Pb2UCoO6 (Fm-3m)

This crystal was modelled from Ba2UCuO6 (I4/m) by replacing Cu by Co, then replacing Ba by Pb.

Our DFT code relaxed the cell in PBEsol, with our DFT code's soft PAW datasets, plane waves to 420 eV, Gaussian smearing of 0.1 eV. A copy was also relaxed with the machine-learned potential CHGNet 0.3.0.

Computing times, on virtual CPUs of a shared AMD EPYC server
Method | k-points | One run
PBEsol (our DFT code) | 6×6×6 | 20 s on 1 CPU
r2SCAN (our DFT code) | 6×6×6 | 52 s on 1 CPU
OFR2 (VASP) | 6×6×6 | not given
HSE06 (our DFT code) | 6×6×6 | 54 s on 16 CPUs
CHGNet 0.3.0 | n/a | under 1 s on 1 CPU
One run is the wall time to compute the 10-atom cell from scratch, at fixed geometry with those k-points, plus any analysis of its bands, orbitals and charges, which differs between methods.

A machine-learned potential finds that this structure, once disturbed, distorts and gains at least 40 meV per atom. Relaxed with PBEsol (VASP) in place of PBEsol (our DFT code), this cell has a mean distance to the nearest neighbour of 2.10 Å in place of 2.18 Å, so its geometry is uncertain. PBEsol often misses the gap of magnetic compounds like this one. In compounds of U, Np and Pu the orbital moment opposes the spin and is usually the larger, so a spin moment doesn't compare with a measured moment. A false metallic state tends to favour parallel spins. Real UO2, for one, is an antiferromagnet, and NpO2 and PuO2 have no ordered moment. Spin-orbit coupling is strong in a 5f shell, and a method leaves it out unless its name or settings say otherwise. PBEsol: Without a Hubbard U, the 5f levels lie too near the Fermi level, and PBEsol's volumes for magnetic 5f compounds are typically 4 to 5% below the measured ones. Bulk Pb2UCoO6 was computed with parallel spins. At its relaxed geometry under PBEsol, the lower of two antiparallel starts ends about 65 meV per magnetic atom higher, and no other order was tried.

Formation energy (eV/atom): PBEsol gives −1.780
Spin moment per atom (μB): PBEsol gives 0.30
Volume per atom (Å³): PBEsol gives 13.51, CHGNet 0.3.0 gives 14.31

In VASP, PBEsol converged to another spin state. OFR2 in the program VASP disagrees on the spin moment per atom, giving 0.10 μB. The hybrid HSE06 in the program VASP has no result, as it failed a test of convergence.

At 0 K, PBEsol finds it unstable, with imaginary vibration at the zone centre (down to 153i cm⁻¹).

data_Pb2UCoO6
_symmetry_space_group_name_H-M 'Fm-3m'
_symmetry_Int_Tables_number 225
_cell_length_a 8.146
_cell_length_b 8.146
_cell_length_c 8.146
_cell_angle_alpha 90
_cell_angle_beta 90
_cell_angle_gamma 90
loop_
_atom_site_label
_atom_site_fract_x
_atom_site_fract_y
_atom_site_fract_z
O1 0 0 0.2557
Co1 0 0 0.5
Pb1 0.25 0.25 0.25
U1 0 0 0